Relaxed structures: BaPtGa2

Films of BaPtGa2 with (11-20) faces were cut to different thicknesses. Each has the bulk's composition, and bare surfaces. Indices refer to the conventional cell of the ordered crystal (R-3m). The in-plane lattice was held at the bulk's, and all atoms relaxed.

BaPtGa2 (R-3m), relaxed in PBEsol:
{"group": "R-3m", "cell": {"a": 4.303, "c": 17.517}, "sites": [["Ba", "3a", 0, 0, 0], ["Ga", "6c", 0, 0, 0.2027], ["Pt", "3b", 0, 0, 0.5]]}

BaPtGa2 (R-3m), relaxed in r2SCAN+SOC:
{"group": "R-3m", "cell": {"a": 4.325, "c": 17.842}, "sites": [["Ba", "3a", 0, 0, 0], ["Ga", "6c", 0, 0, 0.2012], ["Pt", "3b", 0, 0, 0.5]]}

The (11-20) surface of BaPtGa2 (R-3m), 4.3 Å film, relaxed in r2SCAN:
8
Lattice="6.4496 -0.0182 0 -2.8887 6.9228 0 0 0 15.1385" pbc="T T F"
Ba -1.444 3.461 6.131
Ga 1.617 1.263 6.3
Ga 1.944 5.642 6.3
Pt 1.78 3.452 7.46
Pt 3.225 -0.009 7.679
Ga 3.389 2.181 8.838
Ga 0.172 4.724 8.838
Ba 0 0 9.008

The (11-20) surface of BaPtGa2 (R-3m), 4.3 Å film, relaxed in PBEsol:
8
Lattice="6.3454 -0.0443 0 -2.8702 6.8785 0 0 0 15.1385" pbc="T T F"
Ba -1.435 3.439 6.157
Ga 1.551 1.228 6.295
Ga 1.924 5.606 6.295
Pt 1.738 3.417 7.459
Pt 3.173 -0.022 7.68
Ga 3.359 2.167 8.844
Ga 0.116 4.667 8.844
Ba 0 0 8.981

The (11-20) surface of BaPtGa2 (R-3m), 6.4 Å film, relaxed in r2SCAN:
12
Lattice="6.4496 -0.0182 0 -2.8887 6.9228 0 0 0 17.2769" pbc="T T F"
Ba -1.444 3.461 6.175
Ga 1.833 2.059 6.467
Ga 1.728 4.846 6.467
Pt 3.225 -0.009 6.752
Ba 0 0 8.638
Ga 3.572 1.611 8.638
Pt 1.78 3.452 8.638
Ga -0.011 5.293 8.638
Pt 3.225 -0.009 10.525
Ga 1.833 2.059 10.81
Ga 1.728 4.846 10.81
Ba -1.444 3.461 11.102

The (11-20) surface of BaPtGa2 (R-3m), 6.4 Å film, relaxed in PBEsol:
12
Lattice="6.3454 -0.0443 0 -2.8702 6.8785 0 0 0 17.2769" pbc="T T F"
Ba -1.435 3.439 6.214
Ga 1.775 2.028 6.457
Ga 1.7 4.806 6.457
Pt 3.173 -0.022 6.754
Ba 0 0 8.638
Ga 3.509 1.591 8.638
Pt 1.738 3.417 8.638
Ga -0.034 5.244 8.638
Pt 3.173 -0.022 10.523
Ga 1.775 2.028 10.82
Ga 1.7 4.806 10.82
Ba -1.435 3.439 11.063

The (11-20) surface of BaPtGa2 (R-3m), 8.6 Å film, relaxed in r2SCAN:
16
Lattice="6.4496 -0.0182 0 -2.8887 6.9228 0 0 0 19.4154" pbc="T T F"
Ba -1.444 3.461 6.159
Ga 1.863 2.131 6.47
Ga 1.698 4.774 6.47
Pt 3.225 -0.009 6.675
Ba 0 0 8.427
Ga 3.423 1.514 8.645
Ga 0.138 5.391 8.645
Pt 1.78 3.452 8.743
Pt 3.225 -0.009 10.673
Ga 1.582 1.93 10.77
Ga 1.979 4.975 10.77
Ba -1.444 3.461 10.988
Pt 1.78 3.452 12.74
Ga 3.142 1.313 12.945
Ga 0.419 5.592 12.945
Ba 0 0 13.256

The (11-20) surface of BaPtGa2 (R-3m), 8.6 Å film, relaxed in PBEsol:
16
Lattice="6.3454 -0.0443 0 -2.8702 6.8785 0 0 0 19.4154" pbc="T T F"
Ba -1.435 3.439 6.231
Ga 1.812 2.093 6.47
Ga 1.663 4.742 6.47
Pt 3.173 -0.022 6.696
Ba 0 0 8.424
Ga 3.393 1.498 8.666
Pt 1.738 3.417 8.732
Ga 0.083 5.336 8.666
Pt 3.173 -0.022 10.683
Ga 1.518 1.897 10.75
Ga 1.957 4.937 10.75
Ba -1.435 3.439 10.991
Pt 1.738 3.417 12.72
Ga 3.098 1.302 12.945
Ga 0.377 5.532 12.945
Ba 0 0 13.184

The (11-20) surface of BaPtGa2 (R-3m), 8.6 Å film, relaxed in r2SCAN+SOC:
16
Lattice="6.4502 -0.0139 0 -2.8845 6.9128 0 0 0 19.4154" pbc="T T F"
Ba -1.442 3.456 6.165
Ga 1.859 2.118 6.466
Ga 1.706 4.781 6.466
Pt 3.225 -0.007 6.675
Ba 0 0 8.428
Ga 3.416 1.503 8.652
Pt 1.783 3.449 8.725
Ga 0.149 5.396 8.652
Pt 3.225 -0.007 10.69
Ga 1.592 1.939 10.763
Ga 1.974 4.959 10.763
Ba -1.442 3.456 10.987
Pt 1.783 3.449 12.74
Ga 3.149 1.324 12.95
Ga 0.417 5.575 12.95
Ba 0 0 13.251
